Relaxed structures: SrS

Hydrostatic pressure was applied to SrS. The atoms and the lattice relaxed at each pressure.

SrS (Fm-3m), at 2 GPa, relaxed in LDA (SIESTA):
{"group": "Fm-3m", "cell": {"a": 5.864}, "sites": [["S", "4b", 0, 0, 0.5], ["Sr", "4a", 0, 0, 0]]}

SrS (Fm-3m), at 4 GPa, relaxed in LDA (SIESTA):
{"group": "Fm-3m", "cell": {"a": 5.809}, "sites": [["S", "4b", 0, 0, 0.5], ["Sr", "4a", 0, 0, 0]]}

SrS (Fm-3m), at 6 GPa, relaxed in LDA (SIESTA):
{"group": "Fm-3m", "cell": {"a": 5.759}, "sites": [["S", "4b", 0, 0, 0.5], ["Sr", "4a", 0, 0, 0]]}

SrS (Fm-3m), at 8 GPa, relaxed in LDA (SIESTA):
{"group": "Fm-3m", "cell": {"a": 5.715}, "sites": [["S", "4b", 0, 0, 0.5], ["Sr", "4a", 0, 0, 0]]}
